Relaxed structures: Cu4InSb

In Cu4InSb, one Sb atom in 4 was replaced by Ge, Cd or Pb. All runs used one cell of 24 atoms, in which the atoms and the lattice relaxed.

Cu4InSb (F-43m), relaxed in SG4 (VASP):
{"group": "F-43m", "cell": {"a": 7.112}, "sites": [["Cu", "16e", 0.1252, 0.1252, 0.6252], ["In", "4a", 0, 0, 0], ["Sb", "4c", 0.25, 0.25, 0.25]]}

Cu4InSb (F-43m), relaxed in r2SCAN+SOC (our DFT code):
{"group": "F-43m", "cell": {"a": 7.164}, "sites": [["Cu", "16e", 0.1252, 0.1252, 0.6252], ["In", "4a", 0, 0, 0], ["Sb", "4c", 0.25, 0.25, 0.25]]}

Cu4InSb (F-43m), relaxed in HSE06 (our DFT code):
{"group": "F-43m", "cell": {"a": 7.24}, "sites": [["Cu", "16e", 0.1253, 0.1253, 0.6253], ["In", "4a", 0, 0, 0], ["Sb", "4c", 0.25, 0.25, 0.25]]}

Ge substituting for Sb in Cu4InSb (F-43m), 1 in 4, relaxed in r2SCAN (our DFT code):
{"group": "P-43m", "cell": {"a": 7.124}, "sites": [["Cu", "4e", 0.3754, 0.3754, 0.3754], ["Cu", "12i", 0.1242, 0.1242, 0.3734], ["Ge", "1a", 0, 0, 0], ["In", "4e", 0.2409, 0.2409, 0.7591], ["Sb", "3c", 0, 0.5, 0.5]]}

Ge substituting for Sb in Cu4InSb (F-43m), 1 in 4, relaxed in PBEsol (our DFT code):
{"group": "P-43m", "cell": {"a": 7.086}, "sites": [["Cu", "4e", 0.3753, 0.3753, 0.3753], ["Cu", "12i", 0.1243, 0.1243, 0.3734], ["Ge", "1a", 0, 0, 0], ["In", "4e", 0.2415, 0.2415, 0.7585], ["Sb", "3c", 0, 0.5, 0.5]]}

Ge substituting for Sb in Cu4InSb (F-43m), 1 in 4, relaxed in SG4 (VASP):
{"group": "P-43m", "cell": {"a": 7.086}, "sites": [["Cu", "4e", 0.3753, 0.3753, 0.3753], ["Cu", "12i", 0.1243, 0.1243, 0.3734], ["Ge", "1a", 0, 0, 0], ["In", "4e", 0.2419, 0.2419, 0.7581], ["Sb", "3c", 0, 0.5, 0.5]]}

Ge substituting for Sb in Cu4InSb (F-43m), 1 in 4, relaxed in r2SCAN+SOC (our DFT code):
{"group": "P-43m", "cell": {"a": 7.124}, "sites": [["Cu", "4e", 0.3754, 0.3754, 0.3754], ["Cu", "12i", 0.1242, 0.1242, 0.3733], ["Ge", "1a", 0, 0, 0], ["In", "4e", 0.241, 0.241, 0.759], ["Sb", "3c", 0, 0.5, 0.5]]}

Cd substituting for Sb in Cu4InSb (F-43m), 1 in 4, relaxed in r2SCAN (our DFT code):
{"group": "P-43m", "cell": {"a": 7.123}, "sites": [["Cd", "1a", 0, 0, 0], ["Cu", "4e", 0.3757, 0.3757, 0.3757], ["Cu", "12i", 0.1243, 0.1243, 0.3733], ["In", "4e", 0.2419, 0.2419, 0.7581], ["Sb", "3c", 0, 0.5, 0.5]]}

Cd substituting for Sb in Cu4InSb (F-43m), 1 in 4, relaxed in PBEsol (our DFT code):
{"group": "P-43m", "cell": {"a": 7.086}, "sites": [["Cd", "1a", 0, 0, 0], ["Cu", "4e", 0.3756, 0.3756, 0.3756], ["Cu", "12i", 0.1244, 0.1244, 0.3734], ["In", "4e", 0.2423, 0.2423, 0.7577], ["Sb", "3c", 0, 0.5, 0.5]]}

Cd substituting for Sb in Cu4InSb (F-43m), 1 in 4, relaxed in SG4 (VASP):
{"group": "P-43m", "cell": {"a": 7.086}, "sites": [["Cd", "1a", 0, 0, 0], ["Cu", "4e", 0.3757, 0.3757, 0.3757], ["Cu", "12i", 0.1246, 0.1246, 0.3738], ["In", "4e", 0.2424, 0.2424, 0.7576], ["Sb", "3c", 0, 0.5, 0.5]]}

Cd substituting for Sb in Cu4InSb (F-43m), 1 in 4, relaxed in r2SCAN+SOC (our DFT code):
{"group": "P-43m", "cell": {"a": 7.124}, "sites": [["Cd", "1a", 0, 0, 0], ["Cu", "4e", 0.3757, 0.3757, 0.3757], ["Cu", "12i", 0.1242, 0.1242, 0.3732], ["In", "4e", 0.2421, 0.2421, 0.7579], ["Sb", "3c", 0, 0.5, 0.5]]}

Pb substituting for Sb in Cu4InSb (F-43m), 1 in 4, relaxed in r2SCAN (our DFT code) (doubtful: the k-mesh, or the interpolation on it, may be too coarse):
{"group": "P-43m", "cell": {"a": 7.179}, "sites": [["Cu", "4e", 0.3753, 0.3753, 0.3753], ["Cu", "12i", 0.126, 0.126, 0.3777], ["In", "4e", 0.2538, 0.2538, 0.7462], ["Pb", "1a", 0, 0, 0], ["Sb", "3c", 0, 0.5, 0.5]]}

Pb substituting for Sb in Cu4InSb (F-43m), 1 in 4, relaxed in PBEsol (our DFT code) (doubtful: the k-mesh, or the interpolation on it, may be too coarse):
{"group": "P-43m", "cell": {"a": 7.139}, "sites": [["Cu", "4e", 0.3752, 0.3752, 0.3752], ["Cu", "12i", 0.1261, 0.1261, 0.3777], ["In", "4e", 0.2534, 0.2534, 0.7466], ["Pb", "1a", 0, 0, 0], ["Sb", "3c", 0, 0.5, 0.5]]}

Pb substituting for Sb in Cu4InSb (F-43m), 1 in 4, relaxed in SG4 (VASP) (doubtful: the k-mesh, or the interpolation on it, may be too coarse):
{"group": "P-43m", "cell": {"a": 7.14}, "sites": [["Cu", "4e", 0.3753, 0.3753, 0.3753], ["Cu", "12i", 0.1261, 0.1261, 0.3777], ["In", "4e", 0.2535, 0.2535, 0.7465], ["Pb", "1a", 0, 0, 0], ["Sb", "3c", 0, 0.5, 0.5]]}

Pb substituting for Sb in Cu4InSb (F-43m), 1 in 4, relaxed in r2SCAN+SOC (our DFT code) (doubtful: the k-mesh, or the interpolation on it, may be too coarse):
{"group": "P-43m", "cell": {"a": 7.178}, "sites": [["Cu", "4e", 0.3753, 0.3753, 0.3753], ["Cu", "12i", 0.126, 0.126, 0.3777], ["In", "4e", 0.2535, 0.2535, 0.7465], ["Pb", "1a", 0, 0, 0], ["Sb", "3c", 0, 0.5, 0.5]]}
